Relaxed structures: NbW2MoS8

Biaxial strain was applied to NbW2MoS8 in the (010) plane. Positive strain is tensile. Indices refer to the conventional cell of the ordered crystal (Pmm2). The atoms and the rest of the lattice relaxed, so that the only stress is the imposed one.

NbW2MoS8 (Pmm2), relaxed in PBE+D3(BJ):
{"group": "Pmm2", "cell": {"a": 3.193, "b": 11.973, "c": 5.537}, "sites": [["Mo", "1c", 0.5, 0, 0.1677], ["Nb", "1b", 0, 0.5, 0.3291], ["S", "2g", 0, 0.1297, 0.3337], ["S", "2g", 0, 0.3699, 0.6712], ["S", "2h", 0.5, 0.1297, 0.8333], ["S", "2h", 0.5, 0.367, 0.1621], ["W", "1a", 0, 0, 0.6657], ["W", "1d", 0.5, 0.5, 0.8368]]}

NbW2MoS8 (Pmm2), -2% biaxial strain in the (010) plane, relaxed in PBE+D3(BJ):
{"group": "Pmm2", "cell": {"a": 3.129, "b": 12.043, "c": 5.427}, "sites": [["Mo", "1c", 0.5, 0, 0.1676], ["Nb", "1b", 0, 0.5, 0.3289], ["S", "2g", 0, 0.1308, 0.3334], ["S", "2g", 0, 0.3687, 0.6705], ["S", "2h", 0.5, 0.1308, 0.8337], ["S", "2h", 0.5, 0.3655, 0.1626], ["W", "1a", 0, 0, 0.6659], ["W", "1d", 0.5, 0.5, 0.8373]]}

NbW2MoS8 (Pmm2), -1% biaxial strain in the (010) plane, relaxed in PBE+D3(BJ):
{"group": "Pmm2", "cell": {"a": 3.161, "b": 12.006, "c": 5.482}, "sites": [["Mo", "1c", 0.5, 0, 0.1677], ["Nb", "1b", 0, 0.5, 0.329], ["S", "2g", 0, 0.1303, 0.3336], ["S", "2g", 0, 0.3693, 0.6708], ["S", "2h", 0.5, 0.1302, 0.8335], ["S", "2h", 0.5, 0.3662, 0.1624], ["W", "1a", 0, 0, 0.6658], ["W", "1d", 0.5, 0.5, 0.837]]}

NbW2MoS8 (Pmm2), +1% biaxial strain in the (010) plane, relaxed in PBE+D3(BJ):
{"group": "Pmm2", "cell": {"a": 3.224, "b": 11.943, "c": 5.593}, "sites": [["Mo", "1c", 0.5, 0, 0.1678], ["Nb", "1b", 0, 0.5, 0.3292], ["S", "2g", 0, 0.1292, 0.3339], ["S", "2g", 0, 0.3706, 0.6715], ["S", "2h", 0.5, 0.1291, 0.8331], ["S", "2h", 0.5, 0.3678, 0.1618], ["W", "1a", 0, 0, 0.6656], ["W", "1d", 0.5, 0.5, 0.8367]]}

NbW2MoS8 (Pmm2), +2% biaxial strain in the (010) plane, relaxed in PBE+D3(BJ):
{"group": "Pmm2", "cell": {"a": 3.256, "b": 11.915, "c": 5.649}, "sites": [["Mo", "1c", 0.5, 0, 0.1679], ["Nb", "1b", 0, 0.5, 0.3293], ["S", "2g", 0, 0.1286, 0.3341], ["S", "2g", 0, 0.3712, 0.6719], ["S", "2h", 0.5, 0.1285, 0.8329], ["S", "2h", 0.5, 0.3686, 0.1614], ["W", "1a", 0, 0, 0.6656], ["W", "1d", 0.5, 0.5, 0.8365]]}

NbW2MoS8 (Pmm2), +2% biaxial strain in the (010) plane, other dimensions held, relaxed in PBE+D3(BJ):
{"group": "Pmm2", "cell": {"a": 3.256, "b": 11.973, "c": 5.649}, "sites": [["Mo", "1c", 0.5, 0, 0.1679], ["Nb", "1b", 0, 0.5, 0.3292], ["S", "2g", 0, 0.1281, 0.3341], ["S", "2g", 0, 0.3718, 0.6719], ["S", "2h", 0.5, 0.1279, 0.8329], ["S", "2h", 0.5, 0.3691, 0.1614], ["W", "1a", 0, 0, 0.6656], ["W", "1d", 0.5, 0.5, 0.8366]]}
